Relaxed structures: Cu3PdN

Biaxial strain was applied to Cu3PdN in the (110) plane. Positive strain is tensile. The atoms and the rest of the lattice relaxed, so that the only stress is the imposed one.

Cu3PdN (Pm-3m), -1.5% biaxial strain in the (110) plane, relaxed in PBE (VASP):
{"group": "Cmmm", "cell": {"a": 5.418, "b": 5.591, "c": 3.831}, "sites": [["Cu", "2b", 0, 0.5, 0], ["Cu", "4f", 0.25, 0.25, 0.5], ["N", "2c", 0, 0.5, 0.5], ["Pd", "2a", 0, 0, 0]]}

Cu3PdN (Pm-3m), +1.5% biaxial strain in the (110) plane, relaxed in PBE (VASP):
{"group": "Cmmm", "cell": {"a": 5.42, "b": 5.583, "c": 3.948}, "sites": [["Cu", "2b", 0, 0.5, 0], ["Cu", "4f", 0.25, 0.25, 0.5], ["N", "2c", 0, 0.5, 0.5], ["Pd", "2a", 0, 0, 0]]}

Cu3PdN (Pm-3m), +3% biaxial strain in the (110) plane, relaxed in PBE (VASP):
{"group": "Cmmm", "cell": {"a": 5.35, "b": 5.666, "c": 4.006}, "sites": [["Cu", "2b", 0, 0.5, 0], ["Cu", "4f", 0.25, 0.25, 0.5], ["N", "2c", 0, 0.5, 0.5], ["Pd", "2a", 0, 0, 0]]}

Cu3PdN (Pm-3m), +3% biaxial strain in the (110) plane, other dimensions held, relaxed in PBE (VASP):
{"group": "Cmmm", "cell": {"a": 5.501, "b": 5.666, "c": 4.006}, "sites": [["Cu", "2b", 0, 0.5, 0], ["Cu", "4f", 0.25, 0.25, 0.5], ["N", "2c", 0, 0.5, 0.5], ["Pd", "2a", 0, 0, 0]]}
